Relaxed structures: In5NAs4

One point defect at a time was put into In5NAs4: As vacancy (site 3 of 4); As vacancy (site 4 of 4); In interstitial. The perfect cell has 30 atoms. Its lattice was held, and the atoms relaxed.

In5NAs4 (Cm), relaxed in r2SCAN:
{"group": "Cm", "cell": {"a": 7.226, "b": 4.172, "c": 17.258, "beta": 98.02}, "sites": [["As", "2a", 0.0051, 0, 0.015], ["As", "2a", 0.1015, 0.5, 0.8044], ["As", "2a", 0.1979, 0, 0.5936], ["As", "2a", 0.2944, 0.5, 0.3835], ["In", "2a", 0.0502, 0.5, 0.6506], ["In", "2a", 0.1465, 0, 0.4396], ["In", "2a", 0.2429, 0.5, 0.2288], ["In", "2a", 0.3578, 0, 0.0731], ["In", "2a", 0.4539, 0.5, 0.8617], ["N", "2a", 0.3999, 0, 0.1997]]}

In5NAs4 (Cm), relaxed in PBE:
{"group": "Cm", "cell": {"a": 7.316, "b": 4.224, "c": 17.483, "beta": 98.02}, "sites": [["As", "2a", 0.2055, 0, 0.6163], ["As", "2a", 0.3021, 0.5, 0.4062], ["As", "2a", 0.3985, 0, 0.1956], ["As", "2a", 0.4949, 0.5, 0.9851], ["In", "2a", 0.0461, 0, 0.1382], ["In", "2a", 0.1421, 0.5, 0.9267], ["In", "2a", 0.2571, 0, 0.7714], ["In", "2a", 0.3535, 0.5, 0.5604], ["In", "2a", 0.4498, 0, 0.3494], ["N", "2a", 0.1002, 0.5, 0.8007]]}

A neutral As vacancy (site 3 of 4) in In5NAs4 (Cm), 30-atom cell, relaxed in r2SCAN:
29
Lattice="0 7.2262 0 -6.2581 -3.6131 0 -2.086 1.2044 17.0889" pbc="T T T"
In -4.173 -0.023 2.376
In -6.239 3.625 2.376
In -2.103 3.623 2.38
As -6.256 -1.206 3.378
As -4.172 2.409 3.373
As -2.086 6.022 3.373
In -5.916 -1.402 6.013
In -4.179 2.78 6.008
In -2.411 5.842 6.008
As -6.262 1.198 6.814
As -2.082 1.211 6.814
In -6.259 1.205 9.432
In -2.087 1.205 9.432
In -4.173 4.818 9.907
As -4.173 0.073 10.501
As -6.322 3.578 10.501
As -2.024 3.577 10.502
In -4.174 0.028 13.204
In -6.283 3.6 13.204
In -2.062 3.599 13.204
N -6.261 -1.203 13.675
N -4.173 2.406 13.663
N -2.085 6.024 13.663
In -4.173 2.411 15.837
In -2.088 6.021 15.837
In -6.257 -1.205 15.852
As -6.259 1.213 16.837
As -2.093 1.201 16.837
As -4.165 4.814 16.839

A neutral As vacancy (site 3 of 4) in In5NAs4 (Cm), 30-atom cell, relaxed in PBE:
29
Lattice="0 7.3158 0 -6.3357 -3.6579 0 -2.1119 1.2193 17.3121" pbc="T T T"
In -4.225 -0.03 2.41
In -6.31 3.674 2.41
In -2.134 3.671 2.412
As -6.338 -1.218 3.424
As -4.224 2.434 3.417
As -2.108 6.099 3.417
In -5.978 -1.426 6.102
In -4.231 2.822 6.095
In -2.447 5.911 6.095
As -6.34 1.211 6.896
As -2.107 1.227 6.896
In -6.337 1.22 9.543
In -2.113 1.22 9.543
In -4.225 4.878 10.045
As -4.225 0.08 10.634
As -6.406 3.62 10.634
As -2.045 3.619 10.635
In -4.226 0.035 13.373
In -6.367 3.642 13.373
In -2.082 3.641 13.373
N -4.225 2.432 13.85
N -2.107 6.101 13.85
N -6.343 -1.215 13.86
In -4.225 2.44 16.04
In -2.113 6.097 16.04
In -6.336 -1.219 16.053
As -6.337 1.227 17.061
As -2.119 1.216 17.061
As -4.218 4.874 17.059

A neutral As vacancy (site 4 of 4) in In5NAs4 (Cm), 30-atom cell, relaxed in r2SCAN:
29
Lattice="0 7.2262 0 -6.2581 -3.6131 0 -2.086 1.2044 17.0889" pbc="T T T"
In -4.182 0.368 2.403
In -5.909 3.411 2.41
In -2.41 3.438 2.403
As -6.264 -1.214 3.207
As -2.081 6.032 3.207
In -6.261 -1.203 5.816
In -2.088 6.024 5.816
In -4.174 2.41 6.275
As -6.323 1.17 6.897
As -2.026 1.17 6.898
As -4.174 4.891 6.897
In -6.27 1.196 9.578
In -2.079 1.201 9.579
In -4.171 4.832 9.578
As -4.174 0.011 10.53
As -6.251 3.609 10.523
As -2.096 3.609 10.53
In -4.171 0.001 13.216
In -6.258 3.613 13.206
In -2.087 3.612 13.216
N -6.259 -1.18 13.688
N -4.149 2.395 13.693
N -2.107 6.01 13.688
In -6.259 -1.232 15.855
In -4.192 2.42 15.859
In -2.063 6.037 15.855
As -6.258 1.202 16.87
As -2.085 1.204 16.877
As -4.17 4.819 16.87

A neutral As vacancy (site 4 of 4) in In5NAs4 (Cm), 30-atom cell, relaxed in PBE:
29
Lattice="0 7.3158 0 -6.3357 -3.6579 0 -2.1119 1.2193 17.3121" pbc="T T T"
In -4.235 0.373 2.433
In -5.976 3.451 2.441
In -2.441 3.481 2.433
As -6.342 -1.231 3.246
As -2.105 6.108 3.246
In -6.338 -1.218 5.885
In -2.114 6.098 5.885
In -4.226 2.44 6.388
As -6.408 1.18 6.989
As -2.044 1.18 6.991
As -4.226 4.959 6.989
In -6.35 1.208 9.702
In -2.105 1.215 9.703
In -4.221 4.895 9.702
As -4.225 0.012 10.667
As -6.327 3.653 10.655
As -2.123 3.653 10.667
In -4.223 0.002 13.39
In -6.336 3.658 13.374
In -2.113 3.657 13.39
N -6.337 -1.192 13.872
N -4.198 2.424 13.877
N -2.136 6.084 13.872
In -6.338 -1.256 16.058
In -4.251 2.454 16.063
In -2.081 6.117 16.058
As -6.336 1.211 17.087
As -2.116 1.222 17.096
As -4.217 4.882 17.087

A neutral In interstitial in In5NAs4 (Cm), 30-atom cell, relaxed in r2SCAN:
31
Lattice="0 7.2262 0 -6.2581 -3.6131 0 -2.086 1.2044 17.0889" pbc="T T T"
In -6.142 3.631 2.326
In -4.087 -0.01 2.508
In -1.978 3.6 2.569
As -4.112 2.423 3.419
As -1.952 6.053 3.397
As -6.141 -1.248 3.456
In -4.062 2.48 6.039
In -1.976 6.065 6.03
In -6.091 -1.2 6.074
As -6.14 1.243 6.959
As -1.965 1.261 6.954
As -4.017 4.85 7.108
In -6.12 1.341 9.566
In -1.914 1.395 9.562
In -3.972 4.921 9.77
As -3.995 0.184 10.567
As -6.152 3.739 10.734
As -1.84 3.759 10.843
In -7.301 -1.686 12.9
In -6.688 2.068 12.944
In -3.726 0.396 13.217
In -3.977 4.407 13.505
N -5.375 -1.133 13.797
N -4.647 2.379 13.847
N -2.401 5.862 13.844
In -6.006 -1.188 15.888
In -4.226 2.341 16.014
In -2.085 5.991 15.995
As -8.223 -2.367 16.76
As -6.273 1.147 16.981
As -4.094 4.738 17.046

A neutral In interstitial in In5NAs4 (Cm), 30-atom cell, relaxed in PBE:
31
Lattice="0 7.3158 0 -6.3357 -3.6579 0 -2.1119 1.2193 17.3121" pbc="T T T"
In -6.217 3.677 2.356
In -4.136 -0.009 2.541
In -1.999 3.647 2.604
As -1.975 6.132 3.441
As -6.215 -1.263 3.499
As -4.159 2.455 3.459
In -4.103 2.517 6.116
In -1.999 6.151 6.112
In -6.168 -1.214 6.153
As -6.21 1.263 7.033
As -1.987 1.286 7.058
As -4.065 4.917 7.197
In -6.199 1.358 9.671
In -1.938 1.424 9.707
In -4.007 4.99 9.899
As -4.05 0.194 10.702
As -6.222 3.78 10.849
As -1.853 3.823 10.993
In -7.392 -1.721 13.078
In -6.781 2.145 13.096
In -3.833 0.368 13.388
In -4.013 4.445 13.7
N -4.702 2.391 14.024
N -2.435 5.951 14.02
N -5.438 6.137 13.995
In -6.069 -1.214 16.111
In -4.287 2.354 16.222
In -2.115 6.071 16.2
As -8.325 -2.396 16.978
As -6.36 1.154 17.201
As -4.133 4.783 17.268
